Crystal record: CsK2MnF5 (P4/mbm)

The starting structure is that of CsK2PdF5 (P4/mbm), with Pd replaced by Mn.

VASP relaxed the atoms and the lattice in PBE+U, with PBE PAW potentials (F, K_sv, Mn_pv, Cs_sv), a 520 eV cutoff, Gaussian smearing of 0.05 eV, U = 3.9 eV on Mn d and 3×3×4 k-points along the computed cell's own vectors. r2SCAN was run once at that geometry, with no U, from the same starting spins. The spins are collinear and spin–orbit coupling is left out, so no moment has an orbital part. An atom's moment is the part within a sphere round it, so the atoms' moments needn't add up to the cell's. In a test, such moments on V to Ni lay typically 0.2 to 0.4 μB from measured ordered moments. In a test, a search of spin orders like the one below ended with antiparallel spins for three in four known antiferromagnets, and with parallel ones for seven in eight ferromagnets.

Computing times, on virtual CPUs of a shared server
Method | k-points | Work | Runs | Total CPU time
PBE+U (VASP) | 3×3×4 | 1 cell of 18 atoms, relaxed | 3 | 50 min
r2SCAN (VASP) | 3×3×4 | 1 cell of 18 atoms, fixed geometry | 1 | 39 min
A total includes any relaxation, mostly from another method's geometry, and further runs for band edges, spin states, other properties or references, whose cells and meshes can differ.

A machine-learned potential finds that the relaxed structure, once disturbed, distorts and gains about 29 meV per atom or more. The PBE+U formation energy is against the pure elements, each relaxed by the same method but with no U on Mn. It includes the fitted corrections of Wang et al. (2021) that the Materials Project uses: −0.462 eV for each F and −1.668 eV for each Mn. In a test on known compounds, such values lay typically 0.05 eV per atom from measured enthalpies, and over 0.18 in one case of ten. It doesn't show whether the crystal is stable against other compounds.

Property | Method and value
Net spin moment of the 18-atom cell | PBE+U gives 10.00 μB, r2SCAN gives 10.00 μB
Formation energy | PBE+U gives −2.878 eV/atom
Volume | PBE+U gives 20.10 Å³ per atom

In PBE+U the state given has parallel spins, and a gap at the computed k-points. Its spins started with sizes of 5 μB on Mn. The crystal was first relaxed from a start with parallel spins, and one other pattern of signs was then tried at that geometry. The first state is the one given. The other had antiparallel spins that cancel, and lay within 1 meV per atom of Mn of it, above or below. So small a difference leaves the true order open. The relaxation kept the symmetry of the atoms and their starting spins. Any distortions of under 0.02 Å were then averaged out.

The crystal is tetragonal (P4/mbm). Its 18-atom cell in JSON:
{"lattice_angstrom": [[7.444, 0.0, 0.0], [0.0, 7.444, 0.0], [0.0, 0.0, 6.5294]], "species": ["F", "F", "F", "F", "F", "F", "F", "F", "F", "F", "K", "K", "K", "K", "Mn", "Mn", "Cs", "Cs"], "fractional": [[0.3645, 0.8645, 0.7813], [0.6355, 0.1355, 0.7813], [0.1355, 0.3645, 0.7813], [0.8645, 0.6355, 0.7813], [0.3645, 0.8645, 0.2187], [0.8645, 0.6355, 0.2187], [0.1355, 0.3645, 0.2187], [0.6355, 0.1355, 0.2187], [0.0, 0.0, 0.5], [0.5, 0.5, 0.5], [0.8199, 0.3199, 0.5], [0.3199, 0.1801, 0.5], [0.1801, 0.6801, 0.5], [0.6801, 0.8199, 0.5], [0.5, 0.0, 0.0], [0.0, 0.5, 0.0], [0.5, 0.5, 0.0], [0.0, 0.0, 0.0]]}

Spin moments in μB, in the same order of atoms:
PBE+U: 0.03 0.03 0.03 0.03 0.03 0.03 0.03 0.03 0.00 0.00 0.00 0.00 0.00 0.00 4.60 4.60 0.00 0.00
r2SCAN: 0.04 0.04 0.04 0.04 0.04 0.04 0.04 0.04 0.00 0.00 0.00 0.00 0.00 0.00 4.52 4.52 0.00 0.00